Relaxed structures: Ba3Pt4Zn7

One point defect at a time was put into Ba3Pt4Zn7: Zn-on-Pt antisite (7-fold site); Zn interstitial. The perfect cell has 28 atoms. Its lattice was held, and the atoms relaxed.

Ba3Pt4Zn7 (P-1), relaxed in r2SCAN:
{"group": "P-1", "cell": {"a": 4.441, "b": 8.615, "c": 8.75, "alpha": 94.7, "beta": 104.7, "gamma": 104.94}, "sites": [["Ba", "1a", 0, 0, 0], ["Ba", "2i", 0.0142, 0.3104, 0.718], ["Pt", "2i", 0.298, 0.1992, 0.3974], ["Pt", "2i", 0.3053, 0.6209, 0.9894], ["Zn", "1h", 0.5, 0.5, 0.5], ["Zn", "2i", 0.241, 0.7472, 0.7346], ["Zn", "2i", 0.2719, 0.3826, 0.1616], ["Zn", "2i", 0.2868, 0.9868, 0.5862]]}

Ba3Pt4Zn7 (P-1), relaxed in PBEsol:
{"group": "P-1", "cell": {"a": 4.412, "b": 8.552, "c": 8.603, "alpha": 95.97, "beta": 104.86, "gamma": 104.95}, "sites": [["Ba", "1a", 0, 0, 0], ["Ba", "2i", 0.0109, 0.7158, 0.3064], ["Pt", "2i", 0.2958, 0.3968, 0.1938], ["Pt", "2i", 0.3048, 0.9917, 0.6186], ["Zn", "1h", 0.5, 0.5, 0.5], ["Zn", "2i", 0.2348, 0.731, 0.7392], ["Zn", "2i", 0.2755, 0.1653, 0.3849], ["Zn", "2i", 0.2914, 0.5945, 0.9889]]}

Ba3Pt4Zn7 (P-1), relaxed in r2SCAN+D3(BJ):
{"group": "P-1", "cell": {"a": 4.421, "b": 8.57, "c": 8.644, "alpha": 95.27, "beta": 104.82, "gamma": 104.95}, "sites": [["Ba", "1a", 0, 0, 0], ["Ba", "2i", 0.0126, 0.3075, 0.7176], ["Pt", "2i", 0.2966, 0.1968, 0.3972], ["Pt", "2i", 0.3073, 0.6228, 0.9914], ["Zn", "1h", 0.5, 0.5, 0.5], ["Zn", "2i", 0.2389, 0.7444, 0.733], ["Zn", "2i", 0.2742, 0.3849, 0.1639], ["Zn", "2i", 0.2895, 0.9882, 0.5903]]}

A neutral Zn-on-Pt antisite (7-fold site) in Ba3Pt4Zn7 (P-1), 28-atom cell, relaxed in r2SCAN:
28
Lattice="-1.398 2.2205 -8.3473 -8.3241 -2.2205 0.0627 0 8.8818 0" pbc="T T T"
Pt -4.559 4.454 -8.225
Pt -4.545 8.871 -8.234
Zn -4.349 2.221 -6.986
Zn -4.349 6.662 -6.951
Zn -3.111 4.459 -6.137
Zn -3.112 8.862 -6.136
Ba -6.754 4.433 -5.952
Ba -6.713 8.887 -5.934
Pt -2.535 2.22 -5.024
Zn -2.483 6.664 -4.971
Zn -0.929 4.399 -4.917
Zn -0.93 8.924 -4.928
Zn -4.877 2.241 -4.133
Zn -4.883 6.642 -4.104
Zn -8.809 0.001 -3.41
Zn -8.797 4.439 -3.354
Pt -7.251 2.224 -3.259
Pt -7.269 6.656 -3.256
Ba -2.97 0.026 -2.322
Ba -2.96 4.418 -2.301
Zn -6.611 -0.003 -2.166
Zn -6.556 4.443 -2.189
Zn -5.365 2.217 -1.319
Zn -5.341 6.663 -1.342
Pt -5.18 -0.007 -0.065
Ba -8.311 2.241 0.023
Pt -5.204 4.444 -0.042
Ba -8.283 6.644 0.06

A neutral Zn-on-Pt antisite (7-fold site) in Ba3Pt4Zn7 (P-1), 28-atom cell, relaxed in PBEsol:
28
Lattice="-1.4819 2.2058 -8.1284 -8.3152 -2.2058 -0.0241 0 8.8234 0" pbc="T T T"
Pt -4.672 4.424 -8.051
Ba -9.754 8.805 -8.149
Pt -4.636 8.813 -8.077
Zn -4.425 2.205 -6.805
Zn -4.441 6.62 -6.771
Zn -3.239 8.79 -5.957
Zn -3.253 4.443 -5.946
Ba -6.854 4.406 -5.83
Ba -6.792 8.828 -5.821
Pt -2.536 2.203 -4.92
Zn -0.978 4.367 -4.856
Zn -2.464 6.62 -4.855
Zn -0.97 8.866 -4.867
Zn -4.914 2.234 -4.078
Zn -4.9 6.587 -4.072
Zn -8.831 -0.001 -3.348
Zn -8.835 4.413 -3.254
Pt -7.318 2.21 -3.241
Pt -7.324 6.614 -3.237
Ba -2.965 0.034 -2.307
Ba -2.957 4.377 -2.283
Zn -6.565 -0.003 -2.198
Zn -6.508 4.416 -2.229
Zn -5.367 2.203 -1.364
Zn -5.331 6.619 -1.392
Pt -5.149 -0.007 -0.095
Ba -8.311 2.231 -0.083
Pt -5.186 4.415 -0.072

A neutral Zn-on-Pt antisite (7-fold site) in Ba3Pt4Zn7 (P-1), 28-atom cell, relaxed in r2SCAN+D3(BJ):
28
Lattice="-1.4319 2.2107 -8.2325 -8.28 -2.2107 0.0206 0 8.8429 0" pbc="T T T"
Pt -4.543 8.829 -8.154
Pt -4.572 4.435 -8.136
Zn -4.375 2.209 -6.888
Zn -4.381 6.632 -6.844
Zn -3.162 4.45 -6.031
Zn -3.157 8.813 -6.034
Ba -6.779 4.412 -5.89
Ba -6.73 8.846 -5.879
Pt -2.527 2.209 -4.969
Zn -0.949 4.382 -4.883
Zn -2.46 6.634 -4.907
Zn -0.944 8.88 -4.896
Zn -4.873 2.232 -4.1
Zn -4.858 6.605 -4.089
Zn -8.779 -0.001 -3.382
Zn -8.777 4.423 -3.304
Pt -7.253 6.629 -3.252
Pt -7.25 2.216 -3.248
Ba -2.945 0.027 -2.308
Ba -2.931 4.392 -2.285
Zn -6.563 -0.002 -2.185
Zn -6.507 4.426 -2.208
Zn -5.3 6.632 -1.371
Zn -5.332 2.207 -1.344
Pt -5.166 -0.008 -0.074
Pt -5.191 4.424 -0.052
Ba -8.273 2.242 -0.02
Ba -8.241 6.625 0.02

A neutral Zn interstitial in Ba3Pt4Zn7 (P-1), 28-atom cell, relaxed in r2SCAN:
29
Lattice="-1.398 2.2205 -8.3473 -8.3241 -2.2205 0.0627 0 8.8818 0" pbc="T T T"
Pt -4.606 4.409 -8.248
Pt -4.526 8.905 -8.249
Zn -8.641 2.253 -7.155
Zn -4.343 2.231 -6.952
Zn -4.32 6.646 -7.039
Zn -2.861 4.459 -6.406
Zn -3.224 8.876 -6.042
Ba -6.629 4.53 -5.856
Ba -6.71 8.768 -5.912
Pt -2.547 2.237 -5.014
Pt -2.603 6.65 -4.979
Zn -0.969 8.864 -4.939
Zn -0.933 4.455 -4.833
Zn -4.88 2.158 -4.152
Zn -4.883 6.706 -3.994
Zn -8.809 0.017 -3.425
Zn -8.847 4.422 -3.391
Pt -7.206 2.203 -3.248
Pt -7.314 6.669 -3.24
Ba -2.939 0.032 -2.358
Ba -3.018 4.396 -2.359
Zn -6.523 4.454 -2.277
Zn -6.643 -0.016 -2.107
Zn -5.415 2.192 -1.302
Zn -5.372 6.669 -1.295
Pt -5.206 4.425 -0.082
Ba -0.077 4.85 -0.126
Ba -0.095 8.556 -0.142
Pt -5.154 -0.007 -0.025

A neutral Zn interstitial in Ba3Pt4Zn7 (P-1), 28-atom cell, relaxed in PBEsol:
29
Lattice="-1.4819 2.2058 -8.1284 -8.3152 -2.2058 -0.0241 0 8.8234 0" pbc="T T T"
Pt -4.703 4.402 -8.079
Pt -4.628 8.845 -8.064
Zn -8.75 2.226 -7.214
Zn -4.389 2.233 -6.761
Zn -4.424 6.604 -6.819
Zn -2.924 4.422 -6.291
Ba -6.748 4.476 -5.768
Ba -6.819 8.75 -5.796
Zn -3.357 8.82 -5.841
Pt -2.539 2.223 -4.892
Pt -2.578 6.603 -4.886
Zn -1.001 8.807 -4.868
Zn -0.963 4.424 -4.756
Zn -4.904 2.126 -4.067
Zn -4.914 6.687 -3.993
Zn -8.842 0.022 -3.331
Zn -8.865 4.391 -3.324
Pt -7.263 2.189 -3.225
Pt -7.353 6.625 -3.224
Ba -2.912 0.026 -2.333
Zn -6.482 4.424 -2.297
Ba -3.045 4.386 -2.349
Zn -6.654 -0.017 -2.068
Zn -5.428 2.185 -1.326
Zn -5.383 6.626 -1.332
Pt -5.052 -0.007 -0.072
Pt -5.184 4.406 -0.096
Ba -0.136 4.823 -0.128
Ba -0.094 8.416 -0.112

A neutral Zn interstitial in Ba3Pt4Zn7 (P-1), 28-atom cell, relaxed in r2SCAN+D3(BJ):
29
Lattice="-1.4319 2.2107 -8.2325 -8.28 -2.2107 0.0206 0 8.8429 0" pbc="T T T"
Pt -4.608 4.397 -8.169
Pt -4.542 8.867 -8.152
Zn -8.667 2.233 -7.177
Zn -4.356 6.616 -6.924
Zn -4.352 2.23 -6.848
Zn -2.873 4.436 -6.343
Zn -3.275 8.838 -5.932
Ba -6.657 4.5 -5.814
Ba -6.734 8.748 -5.844
Pt -2.534 2.229 -4.948
Pt -2.585 6.618 -4.926
Zn -0.977 8.826 -4.909
Zn -0.941 4.436 -4.795
Zn -4.869 2.151 -4.104
Zn -4.877 6.678 -3.984
Zn -8.787 0.021 -3.375
Zn -8.812 4.401 -3.364
Pt -7.201 2.193 -3.232
Pt -7.303 6.641 -3.227
Ba -2.899 0.028 -2.342
Zn -6.467 4.435 -2.298
Ba -2.998 4.386 -2.34
Zn -6.631 -0.016 -2.078
Zn -5.383 2.187 -1.32
Zn -5.346 6.641 -1.318
Pt -5.193 4.411 -0.085
Ba -0.096 4.84 -0.119
Ba -0.093 8.467 -0.122
Pt -5.092 -0.007 -0.047
